Computed properties of BaZrS3 (R-3c)

This crystal was derived from BaHfS3 (R-3c) by replacing Hf by Zr.

Structure relaxed by HSE06 in our DFT code. Relaxed separately: r2SCAN (our DFT code), the machine-learned potential MACE-MPA-0 and r2SCAN+D3(BJ)-ATM (our DFT code).

Computing times, on virtual CPUs of a shared AMD EPYC server
Method | k-points | One run
HSE06 (our DFT code) | 5×5×5 | 47 s on 4 CPUs
HSE06 (VASP) | 3×3×3 | not given
r2SCAN (our DFT code) | 5×5×5 | 38 s on 1 CPU
r2SCAN+D3(BJ)-ATM (our DFT code) | 5×5×5 | 18 s on 1 CPU
MS1 (VASP) | 5×5×5 | not given
r2SCANh (VASP) | 3×3×3 | not given
MACE-MPA-0 | n/a | under 1 s on 1 CPU
One run is the wall time to compute the 10-atom cell from scratch, at fixed geometry with those k-points, plus any analysis of its bands, orbitals and charges, which differs between methods. Semilocal runs correct the energies, forces and stresses of HSE06 (VASP) for a coarse k-mesh, and a single run's time leaves them out.

The formation energy's elemental references include the S8 molecule.

The crystal is trigonal, R-3c (No. 167, hexagonal axes), with a = 7.122 Å, c = 17.047 Å. Its sites are S 18e (0, 0.4428, 1/4); Ba 6a (0, 0, 1/4); Zr 6b (0, 0, 0). Zr has 6 S at 2.53 Å.

At 0 K, PBEsol in our DFT code finds it unstable, with imaginary vibration at the zone centre (down to 34i cm⁻¹).

Property | HSE06 | r2SCAN | MACE-MPA-0 | r2SCAN+D3(BJ)-ATM
Band gap (eV) | 1.73 | 1.29 | n/a | 1.27
Formation energy (eV/atom) | −2.039 | −2.157 | −1.804 | −2.224
Volume per atom (Å³) | 24.96 | 25.21 | 25.47 | 24.93
Harmonic-mean electron mass (m_e) | n/a | 0.347 | n/a | 0.344
Highest TO phonon at Γ (cm⁻¹) | n/a | n/a | 407 | 440

In HSE06 the gap is direct; the valence edge is mainly S p; the conduction edge is mainly Zr d. Local-orbital vdW-DF-C09 in the program SIESTA disagrees on the band gap, giving 0.81 eV. PBEsol in our DFT code disagrees on the band gap, giving 0.83 eV.

A sample of this composition has been made, with a cell that fits Pnma (Niu et al., 2016).